Relaxed structures: Ga2Al5

The amount of Pb in Ga2Al5 was varied, by putting it in place of one Al atom (site 2 of 3) in cells of 28 and 7 atoms. In each cell the atoms and the lattice relaxed.

Pb substituting for Al (site 2 of 3) in Ga2Al5 (R-3m), 5% Pb, relaxed in PBE (VASP):
{"group": "R3m", "cell": {"a": 5.782, "c": 52.491}, "sites": [["Al", "3a", 0, 0, 0.1512], ["Al", "3a", 0, 0, 0.2837], ["Al", "3a", 0, 0, 0.8592], ["Al", "3a", 0, 0, 0.9927], ["Al", "9b", 0.0009, 0.5004, 0.2825], ["Al", "9b", 0.002, 0.501, 0.7035], ["Al", "9b", 0.0068, 0.5034, 0.1492], ["Al", "9b", 0.168, 0.3361, 0.1939], ["Al", "9b", 0.17, 0.3401, 0.3269], ["Ga", "3a", 0, 0, 0.4183], ["Ga", "3a", 0, 0, 0.5717], ["Ga", "9b", 0.0005, 0.5002, 0.5715], ["Ga", "9b", 0.1718, 0.3435, 0.7725], ["Pb", "3a", 0, 0, 0.7232]]}

Pb substituting for Al (site 2 of 3) in Ga2Al5 (R-3m), 20% Pb, relaxed in PBE (VASP):
7
Lattice="1.5811 -2.7385 0 -1.5811 -2.7385 0 0 1.8257 -16.1981" pbc="T T T"
Al 0 -3.651 -15.707
Al 0 0 -13.596
Ga 0 -1.826 -11.489
Al 0 -3.651 -9.383
Al 0 0 -7.271
Ga 0 -1.826 -5.11
Pb 0 -3.651 -2.235
